Crystal record: La2Pt4AlGeSi2 (P21/m)

La2Pt4AlGeSi2 was built from LaPt2GeSi (P4/nmm; itself made from LaPt2Ge2 by substitution) by making a 2 + 2 superlattice of Ge and Al (100) planes (on the ordered crystal's own axes).

Method
Structure relaxed by PBE in the program VASP. Relaxed separately: the machine-learned potential MACE-MPA-0.

Computing times, on virtual CPUs of a shared server
Method | k-points | One run
PBE (VASP) | 7×4×3 | 6.1 min on 8 CPUs
MACE-MPA-0 | n/a | 1.2 s on 1 CPU
One run is the wall time to compute the 20-atom cell from scratch, at fixed geometry with those k-points, plus any analysis of its bands, orbitals and charges, which differs between methods.

The density of states is a broadened average over interpolated bands, and can be 20% or more from the value at the Fermi level itself.

Structure
data_La2Pt4AlGeSi2
_symmetry_space_group_name_H-M 'P21/m'
_symmetry_Int_Tables_number 11
_cell_length_a 8.744
_cell_length_b 4.364
_cell_length_c 10.039
_cell_angle_alpha 90
_cell_angle_beta 90.08
_cell_angle_gamma 90
loop_
_atom_site_label
_atom_site_fract_x
_atom_site_fract_y
_atom_site_fract_z
Si1 0.3772 0.25 0.502
Si2 0.127 0.75 0.5027
Al1 0.6253 0.25 0.128
Ge1 0.123 0.25 0.1353
La1 0.3716 0.75 0.2593
La2 0.1225 0.25 0.7397
Pt1 0.3739 0.25 0.0001
Pt2 0.8748 0.25 0.001
Pt3 0.6231 0.25 0.3823
Pt4 0.1267 0.25 0.3902

Stability
At 0 K, MACE-MPA-0 finds no imaginary vibration in a supercell of 40 atoms.

Properties
Method | Formation energy (eV/atom) | Volume per atom (Å³) | Bulk modulus (GPa) | Density of states within 0.4 eV of E_F (states/eV per atom)
PBE | −1.080 | 19.16 | n/a | 0.50
MACE-MPA-0 | −1.085 | 19.22 | 113 | n/a

It has no band gap in PBE.